Computed properties of BaAs2 (P21/m)

BaAs2 was modelled from CaAs2 (P21/m) by replacing Ca by Ba.

The geometry is from r2SCAN (VASP, 520 eV cutoff) under symmetry constraints. Single-point runs followed with the hybrid HSE06 (VASP). Values from PBEsol (VASP) and the machine-learned potential PET-OMat-S follow a separate relaxation.

Computing times, on virtual CPUs of a shared Intel Xeon server
Method | k-points | One run
r2SCAN (VASP) | 10×11×5 | not given
r2SCAN (GPAW) | 10×11×5 | 3.3 min on 8 CPUs
PBEsol (VASP) | 10×11×5 | not given
SCAN (VASP) | 10×11×5 | not given
TASK (VASP) | 10×11×5 | not given
HSE06 (VASP) | 10×10×6 | not given
PET-OMat-S | n/a | under 1 s on 1 CPU
One run is the wall time to compute the 6-atom cell from scratch, at fixed geometry with those k-points, plus any analysis of its bands, orbitals and charges, which differs between methods. HSE06 (VASP) takes its exact exchange from every second k-point along each axis.

HSE06 tends to make a metal's bands too wide and its moments too large, so a GGA is often nearer to measurement. The density of states is a broadened average over interpolated bands, and can be 20% or more from the value at the Fermi level itself.

The crystal is monoclinic (P21/m). Its primitive cell in JSON:
{"lattice_angstrom": [[4.8797, 0.0, 0.0261], [0.0, 3.9671, 0.0], [-1.4577, 0.0, 9.0661]], "species": ["Ba", "Ba", "As", "As", "As", "As"], "fractional": [[0.0893, 0.75, 0.2248], [0.9107, 0.25, 0.7752], [0.4538, 0.75, 0.9147], [0.5462, 0.25, 0.0853], [0.65, 0.75, 0.4783], [0.35, 0.25, 0.5217]]}

At 0 K, PET-OMat-S finds no imaginary vibration in a supercell of 48 atoms.

Formation energy (eV/atom): r2SCAN gives −0.947, PBEsol gives −0.795, PET-OMat-S gives −0.769
Volume per atom (Å³): r2SCAN gives 29.28, PBEsol gives 27.71, PET-OMat-S gives 30.08
Bulk modulus (GPa): PET-OMat-S gives 36
Density of states at E_F (states/eV per atom): r2SCAN gives 0.19, HSE06 gives 0.10, PBEsol gives 0.20

It has no band gap in r2SCAN, and the states at the Fermi level are mainly As p. It has none in HSE06 either.